Relaxed structures: HfTiGe2O8

One point defect at a time was put into HfTiGe2O8: Ge vacancy (site 1 of 2); Ti-on-Ge antisite (site 2 of 2); Ge interstitial. The perfect cell has 36 atoms. Its lattice was held, and the atoms relaxed.

A neutral Ge vacancy (site 1 of 2) in HfTiGe2O8 (Cm), 36-atom cell, spin-polarized, relaxed in HSE06:
35
Lattice="-2.7421 0 6.9943 -5.2349 -5.6461 -0.0474 5.2349 -5.6461 0.0474" pbc="T T T"
O -0.665 -5.646 0.008
O 1.868 -7.659 0.714
O 1.868 -3.633 0.714
O -3.355 -5.646 0.777
O -0.182 -7.618 2.03
O -0.182 -3.674 2.03
O -5.345 -5.646 2.293
Ti -3.373 -5.646 2.504
Ti 1.718 -7.572 2.635
Ti 1.718 -3.72 2.635
O 2.156 -5.646 2.698
O -3.006 -7.52 2.849
O -3.006 -3.772 2.849
O -1.556 -5.646 3.309
O -1.713 -9.408 3.371
O -1.713 -1.885 3.371
Ge -1.232 -7.526 3.534
Ge -1.232 -3.766 3.534
Ge 3.766 -5.646 3.619
O 0.556 -7.506 4.267
O -4.659 -5.646 4.305
O 0.556 -3.786 4.267
O -7.2 -5.646 5.186
O -1.611 -7.454 5.35
O -1.611 -3.838 5.35
O -4.772 -7.653 5.794
O -4.772 -3.639 5.794
Ge 0.101 -7.422 6.114
Ge 0.101 -3.87 6.114
O 0.388 -5.646 6.338
O -3.463 -9.427 6.906
Hf -7.932 -5.646 6.921
O -3.463 -1.866 6.906
Hf -2.871 -7.476 6.983
Hf -2.871 -3.816 6.983

A neutral Ge vacancy (site 1 of 2) in HfTiGe2O8 (Cm), 36-atom cell, spin-polarized, relaxed in PBEsol:
35
Lattice="-2.7497 0 7.0142 -5.258 -5.6485 -0.0508 5.258 -5.6485 0.0508" pbc="T T T"
O -0.743 -9.422 -0.007
Hf -5.225 -5.649 -0.02
O -0.743 -1.875 -0.007
O 1.861 -7.652 0.71
O 1.861 -3.645 0.71
O -3.38 -5.649 0.811
O -0.164 -7.559 2.033
O -0.164 -3.738 2.033
O -5.419 -5.649 2.188
Ti 1.754 -7.553 2.619
Ti -3.463 -5.649 2.56
Ti 1.754 -3.744 2.619
O 2.205 -5.649 2.746
O -3.026 -7.536 2.839
O -3.026 -3.761 2.839
O -1.693 -9.406 3.379
O -1.607 -5.649 3.356
O -1.693 -1.891 3.379
Ge -1.253 -7.53 3.534
Ge -1.253 -3.767 3.534
Ge -6.634 -5.649 3.608
O 0.583 -7.498 4.276
O -4.78 -5.649 4.252
O 0.583 -3.799 4.276
O -7.293 -5.649 5.232
O -1.608 -7.476 5.374
O -1.608 -3.821 5.374
O -4.676 -7.69 5.743
O -4.676 -3.607 5.743
Ge 0.111 -7.439 6.141
Ge 0.111 -3.858 6.141
O 0.406 -5.649 6.362
Hf -2.894 -7.474 6.982
O -3.485 -5.649 6.975
Hf -2.894 -3.823 6.982

A neutral Ge vacancy (site 1 of 2) in HfTiGe2O8 (Cm), 36-atom cell, spin-polarized, relaxed in r2SCAN:
35
Lattice="-2.7472 0 7.0023 -5.2335 -5.6553 -0.043 5.2335 -5.6553 0.043" pbc="T T T"
Hf -5.202 -5.655 -0.039
O 1.866 -7.685 0.705
O 1.866 -3.626 0.705
O -3.346 -5.655 0.781
O -0.179 -7.602 2.031
O -0.179 -3.708 2.031
O -5.368 -5.655 2.237
Ti -3.402 -5.655 2.524
Ti 1.736 -7.572 2.626
Ti 1.736 -3.738 2.626
O 2.186 -5.655 2.705
O -3.008 -7.536 2.852
O -3.008 -3.774 2.852
O -1.562 -5.655 3.332
O -1.683 -9.421 3.384
O -1.683 -1.89 3.384
Ge -1.236 -7.537 3.535
Ge -1.236 -3.773 3.535
Ge -6.648 -5.655 3.577
O 0.567 -7.509 4.281
O -4.735 -5.655 4.308
O 0.567 -3.801 4.281
O -7.262 -5.655 5.207
O -1.619 -7.472 5.355
O -1.619 -3.838 5.355
O -4.739 -7.665 5.755
O -4.739 -3.646 5.755
Ge 0.094 -7.437 6.122
Ge 0.094 -3.874 6.122
O 0.362 -5.655 6.359
O -3.481 -9.435 6.944
O -3.481 -1.876 6.944
Hf -2.887 -7.485 6.979
O -3.441 -5.655 6.994
Hf -2.887 -3.825 6.979

A neutral Ge vacancy (site 1 of 2) in HfTiGe2O8 (Cm), 36-atom cell, spin-polarized, relaxed in r2SCAN+rVV10:
35
Lattice="-2.7422 0 6.9987 -5.2191 -5.6476 -0.0411 5.2191 -5.6476 0.0411" pbc="T T T"
Hf -5.189 -5.648 -0.03
O 1.862 -7.682 0.702
O 1.862 -3.613 0.702
O -3.329 -5.648 0.778
O -0.18 -7.59 2.029
O -0.18 -3.705 2.029
O -5.352 -5.648 2.233
Ti -3.394 -5.648 2.522
Ti 1.731 -7.561 2.622
Ti 1.731 -3.734 2.622
O 2.182 -5.648 2.695
O -3.005 -7.526 2.852
O -3.005 -3.769 2.852
O -1.555 -5.648 3.333
O -1.673 -9.407 3.384
O -1.673 -1.888 3.384
Ge -1.234 -7.527 3.534
Ge -1.234 -3.768 3.534
Ge -6.623 -5.648 3.582
O 0.569 -7.494 4.281
O -4.715 -5.648 4.319
O 0.569 -3.801 4.281
O -7.253 -5.648 5.206
O -1.621 -7.461 5.351
O -1.621 -3.834 5.351
O -4.728 -7.65 5.741
O -4.728 -3.645 5.741
Ge 0.091 -7.428 6.117
Ge 0.091 -3.867 6.117
O 0.351 -5.648 6.362
O -3.476 -9.421 6.946
O -3.476 -1.875 6.946
Hf -2.885 -7.474 6.974
O -3.448 -5.648 6.992
Hf -2.885 -3.821 6.974

A neutral Ti-on-Ge antisite (site 2 of 2) in HfTiGe2O8 (Cm), 36-atom cell, relaxed in HSE06:
36
Lattice="-2.7421 0 6.9943 -5.2349 -5.6461 -0.0474 5.2349 -5.6461 0.0474" pbc="T T T"
Hf -0.104 -7.537 0.006
Hf -0.104 -3.756 0.006
Hf 5.155 -5.646 0.054
O -3.317 -5.646 0.714
O 1.89 -7.538 0.753
O 1.89 -3.754 0.753
O -0.221 -7.58 2.007
O -5.398 -5.646 1.964
O -0.221 -3.713 2.007
Ti -3.512 -5.646 2.647
Ti 1.713 -7.532 2.667
Ti 1.713 -3.761 2.667
O -3.032 -7.508 2.825
O 2.107 -5.646 2.823
O -3.032 -3.784 2.825
O -1.704 -9.397 3.36
O -1.642 -5.646 3.352
O -1.704 -1.895 3.36
Ge -1.264 -7.512 3.515
Ti -6.516 -5.646 3.454
Ge -1.264 -3.78 3.515
O 0.512 -7.529 4.234
O -4.669 -5.646 4.224
O 0.512 -3.763 4.234
O -6.817 -5.646 5.347
O -1.614 -7.53 5.351
O -1.614 -3.763 5.351
Ge 0.098 -7.523 6.074
Ge -5.118 -5.646 6.059
Ge 0.098 -3.769 6.074
O -4.816 -7.534 6.192
O 0.409 -5.646 6.244
O -4.816 -3.758 6.192
O -3.419 -9.421 6.732
O -3.419 -1.872 6.732
O -3.411 -5.646 6.779

A neutral Ti-on-Ge antisite (site 2 of 2) in HfTiGe2O8 (Cm), 36-atom cell, relaxed in PBEsol:
36
Lattice="-2.7497 0 7.0142 -5.258 -5.6485 -0.0508 5.258 -5.6485 0.0508" pbc="T T T"
Hf -0.1 -7.539 0.01
Hf -0.1 -3.758 0.01
Hf 5.183 -5.649 0.061
O -3.339 -5.649 0.712
O 1.894 -7.539 0.757
O 1.894 -3.758 0.757
O -0.213 -7.591 2.008
O -5.423 -5.649 1.962
O -0.213 -3.706 2.008
Ti -3.537 -5.649 2.647
Ti 1.72 -7.534 2.672
Ti 1.72 -3.763 2.672
O -3.046 -7.511 2.828
O 2.116 -5.649 2.831
O -3.046 -3.786 2.828
O -1.71 -9.403 3.371
O -1.654 -5.649 3.354
O -1.71 -1.894 3.371
Ge -1.268 -7.517 3.524
Ti -6.548 -5.649 3.458
Ge -1.268 -3.78 3.524
O 0.518 -7.531 4.243
O -4.694 -5.649 4.229
O 0.518 -3.766 4.243
O -1.625 -7.533 5.374
O -6.853 -5.649 5.359
O -1.625 -3.764 5.374
Ge 0.102 -7.526 6.094
Ge -5.14 -5.649 6.072
Ge 0.102 -3.771 6.094
O -4.817 -7.538 6.213
O -4.817 -3.759 6.213
O 0.432 -5.649 6.27
O -3.424 -9.424 6.757
O -3.421 -5.649 6.807
O -3.424 -1.873 6.757

A neutral Ti-on-Ge antisite (site 2 of 2) in HfTiGe2O8 (Cm), 36-atom cell, relaxed in r2SCAN:
36
Lattice="-2.7472 0 7.0023 -5.2335 -5.6553 -0.043 5.2335 -5.6553 0.043" pbc="T T T"
Hf -0.106 -7.549 0.005
Hf 5.152 -5.655 0.048
Hf -0.106 -3.762 0.005
O 1.892 -7.551 0.747
O -3.311 -5.655 0.713
O 1.892 -3.76 0.747
O -0.23 -7.596 2.005
O -5.401 -5.655 1.964
O -0.23 -3.714 2.005
Ti 1.711 -7.547 2.669
Ti -3.514 -5.655 2.651
Ti 1.711 -3.764 2.669
O -3.033 -7.52 2.828
O 2.099 -5.655 2.821
O -3.033 -3.791 2.828
O -1.694 -9.408 3.371
O -1.629 -5.655 3.357
O -1.694 -1.902 3.371
Ge -1.264 -7.523 3.519
Ti -6.518 -5.655 3.463
Ge -1.264 -3.787 3.519
O 0.513 -7.542 4.243
O -4.663 -5.655 4.24
O 0.513 -3.769 4.243
O -1.628 -7.54 5.353
O -6.828 -5.655 5.358
O -1.628 -3.77 5.353
Ge 0.089 -7.536 6.081
Ge -5.124 -5.655 6.069
Ge 0.089 -3.775 6.081
O -4.824 -7.546 6.198
O 0.398 -5.655 6.247
O -4.824 -3.764 6.198
O -3.422 -9.436 6.743
O -3.422 -1.875 6.743
O -3.414 -5.655 6.795

A neutral Ti-on-Ge antisite (site 2 of 2) in HfTiGe2O8 (Cm), 36-atom cell, relaxed in r2SCAN+rVV10:
36
Lattice="-2.7422 0 6.9987 -5.2191 -5.6476 -0.0411 5.2191 -5.6476 0.0411" pbc="T T T"
Hf -0.105 -7.539 0.006
Hf 5.138 -5.648 0.048
Hf -0.105 -3.756 0.006
O 1.891 -7.541 0.746
O -3.299 -5.648 0.714
O 1.891 -3.754 0.746
O -0.231 -7.588 2.004
O -5.389 -5.648 1.965
O -0.231 -3.707 2.004
Ti -3.506 -5.648 2.65
Ti 1.705 -7.537 2.666
Ti 1.705 -3.758 2.666
O -3.029 -7.51 2.825
O 2.09 -5.648 2.816
O -3.029 -3.785 2.825
O -1.686 -9.394 3.372
O -1.621 -5.648 3.356
O -1.686 -1.901 3.372
Ge -1.262 -7.513 3.518
Ti -6.503 -5.648 3.464
Ge -1.262 -3.782 3.518
O 0.514 -7.532 4.242
O -4.647 -5.648 4.241
O 0.514 -3.763 4.242
O -1.63 -7.529 5.348
O -1.63 -3.766 5.348
O -6.816 -5.648 5.355
Ge 0.086 -7.525 6.076
Ge -5.112 -5.648 6.066
Ge 0.086 -3.77 6.076
O -4.817 -7.536 6.194
O 0.391 -5.648 6.24
O -4.817 -3.759 6.194
O -3.413 -9.423 6.741
O -3.413 -1.872 6.741
O -3.406 -5.648 6.794

A neutral Ge interstitial in HfTiGe2O8 (Cm), 36-atom cell, spin-polarized, relaxed in HSE06:
37
Lattice="-2.7421 0 6.9943 -5.2349 -5.6461 -0.0474 5.2349 -5.6461 0.0474" pbc="T T T"
Hf 5.052 -5.698 0.099
Hf -0.183 -3.712 0.052
O 1.829 -7.528 0.702
O -3.252 -5.525 0.719
Ge -3.517 -7.528 0.777
O 1.983 -3.885 0.767
O -0.226 -7.528 1.969
O -5.514 -5.561 1.973
O -0.279 -3.849 2.021
O -2.949 -7.528 2.529
Ti 1.717 -7.528 2.663
Ti -3.515 -5.537 2.816
O 2.227 -5.749 2.916
Ti 1.72 -3.873 2.863
O -3.008 -3.661 2.868
O -1.621 -1.882 3.381
O -1.655 -9.41 3.453
Ge -1.234 -7.528 3.473
Ge -6.505 -5.683 3.497
O -1.655 -5.646 3.453
Ge -1.27 -3.727 3.544
O 0.478 -7.528 4.212
O -4.76 -5.754 4.276
O 0.475 -3.657 4.323
O -1.694 -7.528 5.298
O -6.888 -5.661 5.362
O -1.653 -3.749 5.409
Ge -0.005 -7.528 6.018
Ge -5.174 -5.49 6.031
Ge 0.061 -3.92 6.079
O -4.859 -3.731 6.124
O 0.376 -5.68 6.172
O -4.984 -7.528 6.445
O -3.439 -9.415 6.674
O -3.439 -5.641 6.674
O -3.628 -1.882 6.718
Hf -2.853 -7.528 6.982

A neutral Ge interstitial in HfTiGe2O8 (Cm), 36-atom cell, spin-polarized, relaxed in PBEsol:
37
Lattice="-2.7497 0 7.0142 -5.258 -5.6485 -0.0508 5.258 -5.6485 0.0508" pbc="T T T"
Hf -0.104 -7.531 0.005
Hf -0.175 -3.719 0.042
Hf 5.083 -5.695 0.092
O 1.839 -7.531 0.704
O -3.26 -5.513 0.74
Ge -3.554 -7.531 0.778
O 1.998 -3.902 0.791
O -0.267 -7.531 1.964
O -5.507 -5.54 1.964
O -0.249 -3.874 2.015
O -3.019 -7.531 2.56
Ti 1.718 -7.531 2.657
Ti -3.539 -5.514 2.792
Ti 1.719 -3.9 2.843
O -3.038 -3.709 2.919
O 2.22 -5.705 2.969
O -1.643 -1.883 3.344
O -1.716 -9.406 3.46
Ge -1.254 -7.531 3.49
Ge -6.525 -5.689 3.497
O -1.716 -5.657 3.46
Ge -1.267 -3.725 3.548
O 0.469 -7.531 4.228
O -4.751 -5.763 4.266
O 0.507 -3.651 4.317
O -1.708 -7.531 5.328
O -6.897 -5.681 5.392
O -1.639 -3.733 5.443
Ge 0 -7.531 6.032
Ge -5.172 -5.509 6.044
Ge 0.086 -3.905 6.094
O -4.849 -3.739 6.144
O 0.409 -5.675 6.195
O -4.99 -7.531 6.464
O -3.429 -9.416 6.685
O -3.429 -5.646 6.685
O -3.635 -1.883 6.759

A neutral Ge interstitial in HfTiGe2O8 (Cm), 36-atom cell, spin-polarized, relaxed in r2SCAN:
37
Lattice="-2.7472 0 7.0023 -5.2335 -5.6553 -0.043 5.2335 -5.6553 0.043" pbc="T T T"
Hf -0.184 -3.719 0.046
Hf 5.049 -5.706 0.089
O 1.83 -7.54 0.691
O -3.243 -5.53 0.731
Ge -3.523 -7.54 0.791
O 1.991 -3.896 0.774
O -0.253 -7.54 1.964
O -5.515 -5.552 1.971
O -0.281 -3.874 2.014
O -2.966 -7.54 2.553
Ti 1.707 -7.54 2.659
Ti -3.514 -5.534 2.814
O 2.223 -5.74 2.938
Ti 1.719 -3.891 2.857
O -3.011 -3.685 2.895
O -1.604 -1.885 3.368
O -1.664 -9.427 3.462
Ge -1.242 -7.54 3.481
Ge -6.501 -5.697 3.503
O -1.664 -5.654 3.462
Ge -1.267 -3.728 3.546
O 0.467 -7.54 4.226
O -4.748 -5.767 4.278
O 0.486 -3.659 4.321
O -1.714 -7.54 5.301
O -6.887 -5.68 5.373
O -1.654 -3.745 5.416
Ge -0.017 -7.54 6.021
Ge -5.172 -5.505 6.04
Ge 0.062 -3.921 6.083
O -4.866 -3.741 6.13
O 0.368 -5.685 6.173
O -4.992 -7.54 6.454
O -3.434 -9.431 6.676
O -3.434 -5.65 6.676
O -3.635 -1.885 6.733
Hf -2.86 -7.54 6.991

A neutral Ge interstitial in HfTiGe2O8 (Cm), 36-atom cell, spin-polarized, relaxed in r2SCAN+rVV10:
37
Lattice="-2.7422 0 6.9987 -5.2191 -5.6476 -0.0411 5.2191 -5.6476 0.0411" pbc="T T T"
Hf -0.184 -3.715 0.048
Hf 5.035 -5.697 0.089
O 1.828 -7.53 0.69
O -3.231 -5.52 0.733
Ge -3.515 -7.53 0.796
O 1.988 -3.893 0.774
O -0.257 -7.53 1.962
O -5.501 -5.538 1.973
O -0.282 -3.875 2.014
O -2.956 -7.53 2.556
Ti 1.701 -7.53 2.654
Ti -3.506 -5.528 2.814
O 2.212 -5.732 2.934
Ti 1.713 -3.885 2.855
O -3.007 -3.681 2.892
O -1.598 -1.883 3.361
O -1.656 -9.415 3.465
Ge -1.238 -7.53 3.481
Ge -6.484 -5.689 3.503
O -1.656 -5.645 3.465
Ge -1.265 -3.724 3.544
O 0.47 -7.53 4.223
O -4.734 -5.767 4.279
O 0.485 -3.645 4.32
O -1.716 -7.53 5.295
O -6.875 -5.678 5.37
O -1.656 -3.735 5.412
Ge -0.019 -7.53 6.014
Ge -5.16 -5.5 6.037
Ge 0.059 -3.912 6.079
O -4.858 -3.736 6.122
O 0.362 -5.676 6.163
O -4.984 -7.53 6.451
O -3.424 -9.418 6.671
O -3.424 -5.642 6.671
O -3.628 -1.883 6.734
Hf -2.853 -7.53 6.987
